Relaxed structures: Ba2ZnBi2

Biaxial strain was applied to Ba2ZnBi2 in the (010) plane. Positive strain is tensile. The atoms and the rest of the lattice relaxed, so that the only stress is the imposed one.

Ba2ZnBi2 (Ibam), relaxed in PBE (Quantum ESPRESSO):
{"group": "Ibam", "cell": {"a": 7.38, "b": 14.521, "c": 7.195}, "sites": [["Ba", "8j", 0.2088, 0.1342, 0], ["Bi", "8j", 0.2098, 0.386, 0], ["Zn", "4b", 0, 0.5, 0.25]]}

Ba2ZnBi2 (Ibam), -3% biaxial strain in the (010) plane, relaxed in PBE (Quantum ESPRESSO):
{"group": "Ibam", "cell": {"a": 7.159, "b": 14.746, "c": 6.979}, "sites": [["Ba", "8j", 0.2107, 0.1365, 0], ["Bi", "8j", 0.2145, 0.3868, 0], ["Zn", "4b", 0, 0.5, 0.25]]}

Ba2ZnBi2 (Ibam), -1.5% biaxial strain in the (010) plane, relaxed in PBE (Quantum ESPRESSO):
{"group": "Ibam", "cell": {"a": 7.27, "b": 14.625, "c": 7.087}, "sites": [["Ba", "8j", 0.2094, 0.1352, 0], ["Bi", "8j", 0.212, 0.3863, 0], ["Zn", "4b", 0, 0.5, 0.25]]}

Ba2ZnBi2 (Ibam), +1.5% biaxial strain in the (010) plane, relaxed in PBE (Quantum ESPRESSO):
{"group": "Ibam", "cell": {"a": 7.491, "b": 14.43, "c": 7.303}, "sites": [["Ba", "8j", 0.2088, 0.1335, 0], ["Bi", "8j", 0.2077, 0.386, 0], ["Zn", "4b", 0, 0.5, 0.25]]}

Ba2ZnBi2 (Ibam), +3% biaxial strain in the (010) plane, relaxed in PBE (Quantum ESPRESSO):
{"group": "Ibam", "cell": {"a": 7.602, "b": 14.35, "c": 7.41}, "sites": [["Ba", "8j", 0.2094, 0.1331, 0], ["Bi", "8j", 0.2055, 0.386, 0], ["Zn", "4b", 0, 0.5, 0.25]]}

Ba2ZnBi2 (Ibam), +3% biaxial strain in the (010) plane, other dimensions held, relaxed in PBE (Quantum ESPRESSO):
{"group": "Ibam", "cell": {"a": 7.602, "b": 14.521, "c": 7.41}, "sites": [["Ba", "8j", 0.2108, 0.1331, 0], ["Bi", "8j", 0.2057, 0.3866, 0], ["Zn", "4b", 0, 0.5, 0.25]]}
